Relaxed structures: AuAgIn

In AuAgIn, every Ag atom was replaced by Cu, Pd or Bi. Each began in the structure of AuAgIn, and the atoms and the lattice relaxed within its symmetry.

AuAgIn (F-43m), relaxed in RPBE (Quantum ESPRESSO):
{"group": "F-43m", "cell": {"a": 6.587}, "sites": [["Ag", "4d", 0.25, 0.25, 0.75], ["Au", "4a", 0, 0, 0], ["In", "4c", 0.25, 0.25, 0.25]]}

AuCuIn (F-43m), unstable to distortion according to a learned potential, relaxed in RPBE (Quantum ESPRESSO):
{"group": "F-43m", "cell": {"a": 6.349}, "sites": [["Au", "4a", 0, 0, 0], ["Cu", "4d", 0.25, 0.25, 0.75], ["In", "4c", 0.25, 0.25, 0.25]]}

AuPdIn (F-43m), unstable to distortion according to a learned potential, relaxed in RPBE (Quantum ESPRESSO):
{"group": "F-43m", "cell": {"a": 6.429}, "sites": [["Au", "4a", 0, 0, 0], ["In", "4c", 0.25, 0.25, 0.25], ["Pd", "4d", 0.25, 0.25, 0.75]]}

AuBiIn (F-43m), relaxed in RPBE (Quantum ESPRESSO):
{"group": "F-43m", "cell": {"a": 6.978}, "sites": [["Au", "4a", 0, 0, 0], ["Bi", "4d", 0.25, 0.25, 0.75], ["In", "4c", 0.25, 0.25, 0.25]]}

AuCuIn (F-43m), held on the lattice of AuAgIn, relaxed in PBEsol (GPAW):
{"group": "F-43m", "cell": {"a": 6.372}, "sites": [["Au", "4a", 0, 0, 0], ["Cu", "4d", 0.25, 0.25, 0.75], ["In", "4c", 0.25, 0.25, 0.25]]}

AuCuIn (F-43m), held on the lattice of AuAgIn, relaxed in RPBE (Quantum ESPRESSO):
{"group": "F-43m", "cell": {"a": 6.587}, "sites": [["Au", "4a", 0, 0, 0], ["Cu", "4d", 0.25, 0.25, 0.75], ["In", "4c", 0.25, 0.25, 0.25]]}
